Relaxed structures: VAl3

In VAl3, one V atom in 9 was replaced by Sc or Co. All runs used one cell of 36 atoms, in which the atoms and the lattice relaxed.

VAl3 (I4/mmm), relaxed in MS-PBEl (VASP):
{"group": "I4/mmm", "cell": {"a": 3.769, "c": 8.298}, "sites": [["Al", "2b", 0, 0, 0.5], ["Al", "4d", 0, 0.5, 0.25], ["V", "2a", 0, 0, 0]]}

VAl3 (I4/mmm), relaxed in LDA (CP2K):
{"group": "I4/mmm", "cell": {"a": 3.69, "c": 8.151}, "sites": [["Al", "2b", 0, 0, 0.5], ["Al", "4d", 0, 0.5, 0.25], ["V", "2a", 0, 0, 0]]}

Sc substituting for V in VAl3 (I4/mmm), 1 in 9, relaxed in r2SCAN (our DFT code):
{"group": "I4/mmm", "cell": {"a": 11.298, "c": 8.321}, "sites": [["Al", "2b", 0, 0, 0.5], ["Al", "4d", 0, 0.5, 0.25], ["Al", "8h", 0.1708, 0.1708, 0], ["Al", "8j", 0, 0.3337, 0.5], ["Al", "16k", 0.1665, 0.3335, 0.25], ["Al", "16n", 0, 0.1688, 0.2538], ["Sc", "2a", 0, 0, 0], ["V", "8h", 0.1666, 0.1666, 0.5], ["V", "8i", 0, 0.3331, 0]]}

Sc substituting for V in VAl3 (I4/mmm), 1 in 9, relaxed in PBEsol (our DFT code):
{"group": "I4/mmm", "cell": {"a": 11.278, "c": 8.323}, "sites": [["Al", "2b", 0, 0, 0.5], ["Al", "4d", 0, 0.5, 0.25], ["Al", "8h", 0.1706, 0.1706, 0], ["Al", "8j", 0, 0.3337, 0.5], ["Al", "16k", 0.1666, 0.3334, 0.25], ["Al", "16n", 0, 0.1687, 0.2535], ["Sc", "2a", 0, 0, 0], ["V", "8h", 0.1666, 0.1666, 0.5], ["V", "8i", 0, 0.3332, 0]]}

Sc substituting for V in VAl3 (I4/mmm), 1 in 9, relaxed in MS-PBEl (VASP):
{"group": "I4/mmm", "cell": {"a": 11.374, "c": 8.381}, "sites": [["Al", "2b", 0, 0, 0.5], ["Al", "4d", 0, 0.5, 0.25], ["Al", "8h", 0.1709, 0.1709, 0], ["Al", "8j", 0, 0.3337, 0.5], ["Al", "16k", 0.1665, 0.3335, 0.25], ["Al", "16n", 0, 0.1688, 0.2538], ["Sc", "2a", 0, 0, 0], ["V", "8h", 0.1667, 0.1667, 0.5], ["V", "8i", 0, 0.333, 0]]}

Sc substituting for V in VAl3 (I4/mmm), 1 in 9, relaxed in HSE06 (our DFT code):
{"group": "I4/mmm", "cell": {"a": 11.271, "c": 8.334}, "sites": [["Al", "2b", 0, 0, 0.5], ["Al", "4d", 0, 0.5, 0.25], ["Al", "8h", 0.1713, 0.1713, 0], ["Al", "8j", 0, 0.3339, 0.5], ["Al", "16k", 0.1665, 0.3335, 0.25], ["Al", "16n", 0, 0.1687, 0.2543], ["Sc", "2a", 0, 0, 0], ["V", "8h", 0.1666, 0.1666, 0.5], ["V", "8i", 0, 0.3329, 0]]}

Sc substituting for V in VAl3 (I4/mmm), 1 in 9, relaxed in HISS (our DFT code):
{"group": "I4/mmm", "cell": {"a": 11.224, "c": 8.299}, "sites": [["Al", "2b", 0, 0, 0.5], ["Al", "4d", 0, 0.5, 0.25], ["Al", "8h", 0.1715, 0.1715, 0], ["Al", "8j", 0, 0.334, 0.5], ["Al", "16k", 0.1664, 0.3336, 0.25], ["Al", "16n", 0, 0.1688, 0.2545], ["Sc", "2a", 0, 0, 0], ["V", "8h", 0.1666, 0.1666, 0.5], ["V", "8i", 0, 0.3328, 0]]}

Sc substituting for V in VAl3 (I4/mmm), 1 in 9, relaxed in LDA (CP2K):
{"group": "I4/mmm", "cell": {"a": 11.135, "c": 8.226}, "sites": [["Al", "2b", 0, 0, 0.5], ["Al", "4d", 0, 0.5, 0.25], ["Al", "8h", 0.1704, 0.1704, 0], ["Al", "8j", 0, 0.3335, 0.5], ["Al", "16k", 0.1665, 0.3335, 0.25], ["Al", "16n", 0, 0.1687, 0.2531], ["Sc", "2a", 0, 0, 0], ["V", "8h", 0.1665, 0.1665, 0.5], ["V", "8i", 0, 0.3334, 0]]}

Co substituting for V in VAl3 (I4/mmm), 1 in 9, relaxed in r2SCAN (our DFT code):
{"group": "I4/mmm", "cell": {"a": 11.249, "c": 8.165}, "sites": [["Al", "2b", 0, 0, 0.5], ["Al", "4d", 0, 0.5, 0.25], ["Al", "8h", 0.1636, 0.1636, 0], ["Al", "8j", 0, 0.3332, 0.5], ["Al", "16k", 0.1666, 0.3334, 0.25], ["Al", "16n", 0, 0.1673, 0.2479], ["Co", "2a", 0, 0, 0], ["V", "8h", 0.1653, 0.1653, 0.5], ["V", "8i", 0, 0.3356, 0]]}

Co substituting for V in VAl3 (I4/mmm), 1 in 9, relaxed in PBEsol (our DFT code):
{"group": "I4/mmm", "cell": {"a": 11.232, "c": 8.172}, "sites": [["Al", "2b", 0, 0, 0.5], ["Al", "4d", 0, 0.5, 0.25], ["Al", "8h", 0.1634, 0.1634, 0], ["Al", "8j", 0, 0.3332, 0.5], ["Al", "16k", 0.1666, 0.3334, 0.25], ["Al", "16n", 0, 0.1674, 0.248], ["Co", "2a", 0, 0, 0], ["V", "8h", 0.1652, 0.1652, 0.5], ["V", "8i", 0, 0.3359, 0]]}

Co substituting for V in VAl3 (I4/mmm), 1 in 9, relaxed in MS-PBEl (VASP):
{"group": "I4/mmm", "cell": {"a": 11.322, "c": 8.22}, "sites": [["Al", "2b", 0, 0, 0.5], ["Al", "4d", 0, 0.5, 0.25], ["Al", "8h", 0.1634, 0.1634, 0], ["Al", "8j", 0, 0.3333, 0.5], ["Al", "16k", 0.1666, 0.3334, 0.25], ["Al", "16n", 0, 0.1672, 0.2479], ["Co", "2a", 0, 0, 0], ["V", "8h", 0.165, 0.165, 0.5], ["V", "8i", 0, 0.3353, 0]]}

Co substituting for V in VAl3 (I4/mmm), 1 in 9, relaxed in HSE06 (our DFT code):
{"group": "I4/mmm", "cell": {"a": 11.221, "c": 8.174}, "sites": [["Al", "2b", 0, 0, 0.5], ["Al", "4d", 0, 0.5, 0.25], ["Al", "8h", 0.1638, 0.1638, 0], ["Al", "8j", 0, 0.3335, 0.5], ["Al", "16k", 0.1666, 0.3334, 0.25], ["Al", "16n", 0, 0.1673, 0.2486], ["Co", "2a", 0, 0, 0], ["V", "8h", 0.1652, 0.1652, 0.5], ["V", "8i", 0, 0.335, 0]]}

Co substituting for V in VAl3 (I4/mmm), 1 in 9, relaxed in HISS (our DFT code):
{"group": "I4/mmm", "cell": {"a": 11.177, "c": 8.135}, "sites": [["Al", "2b", 0, 0, 0.5], ["Al", "4d", 0, 0.5, 0.25], ["Al", "8h", 0.1641, 0.1641, 0], ["Al", "8j", 0, 0.3336, 0.5], ["Al", "16k", 0.1666, 0.3334, 0.25], ["Al", "16n", 0, 0.1671, 0.2487], ["Co", "2a", 0, 0, 0], ["V", "8h", 0.1652, 0.1652, 0.5], ["V", "8i", 0, 0.3346, 0]]}

Co substituting for V in VAl3 (I4/mmm), 1 in 9, relaxed in LDA (CP2K):
{"group": "I4/mmm", "cell": {"a": 11.089, "c": 8.077}, "sites": [["Al", "2b", 0, 0, 0.5], ["Al", "4d", 0, 0.5, 0.25], ["Al", "8h", 0.1633, 0.1633, 0], ["Al", "8j", 0, 0.3331, 0.5], ["Al", "16k", 0.1666, 0.3334, 0.25], ["Al", "16n", 0, 0.1674, 0.2481], ["Co", "2a", 0, 0, 0], ["V", "8h", 0.1653, 0.1653, 0.5], ["V", "8i", 0, 0.3361, 0]]}
